TaW3C4 (Pmm2)

TaW3C4 was modelled from TaNb3N4 (Pmm2; itself made from NbN by substitution) by replacing Nb by W, then replacing N by C.

VASP relaxed the cell in PBEsol, with PBE PAW potentials (C, Ta_pv, W_sv), a 520 eV cutoff, Gaussian smearing of 0.1 eV. A copy was also relaxed with the machine-learned potential PET-OMAD-S.

Computing times, on virtual CPUs of a shared server
Method | k-points | One run
PBEsol (VASP) | 14×7×8 | 3.2 min on 1 CPU
rSCAN (VASP) | 14×7×8 | 4.7 min on 2 CPUs
PET-OMAD-S | n/a | under 1 s on 1 CPU
One run is the wall time to compute the 8-atom cell from scratch, at fixed geometry with those k-points, plus any analysis of its bands, orbitals and charges, which differs between methods.

The density of states is a broadened average over interpolated bands, and can be 20% or more from the value at the Fermi level itself. The formation energy's elemental references include diamond-cubic C.

Property | PBEsol | PET-OMAD-S
Formation energy (eV/atom) | −0.240 | −0.283
Volume per atom (Å³) | 10.55 | 10.53
Bulk modulus (GPa) | n/a | 344
Density of states at E_F (states/eV per atom) | 0.36 | n/a

It has no band gap in PBEsol.

At 0 K, PET-OMAD-S finds no imaginary vibration in a supercell of 32 atoms.

{"space_group": "Pmm2 (No. 25)", "abc_angstrom": [2.925, 5.686, 5.076], "angles": [90, 90, 90], "sites": [["C", "2g", 0, 0.2518, 0.6701], ["C", "2h", 0.5, 0.2587, 0.1632], ["W", "1c", 0.5, 0, 0.8328], ["W", "1d", 0.5, 0.5, 0.8349], ["W", "1b", 0, 0.5, 0.3321], ["Ta", "1a", 0, 0, 0.3336]]}